Relaxed structures: NbVS4

In NbVS4, every S atom was replaced by O or Se. Each began in the structure of NbVS4, and the atoms and the lattice relaxed within its symmetry.

NbVSe4 (P-6m2), held on the lattice of NbVS4, spin-polarized, relaxed in PBE+D3(BJ) (GPAW):
{"group": "P-6m2", "cell": {"a": 3.232, "c": 11.716}, "sites": [["Nb", "1e", "2/3", "1/3", 0], ["Se", "2g", 0, 0, 0.1469], ["Se", "2i", "2/3", "1/3", 0.3655], ["V", "1b", 0, 0, 0.5]]}
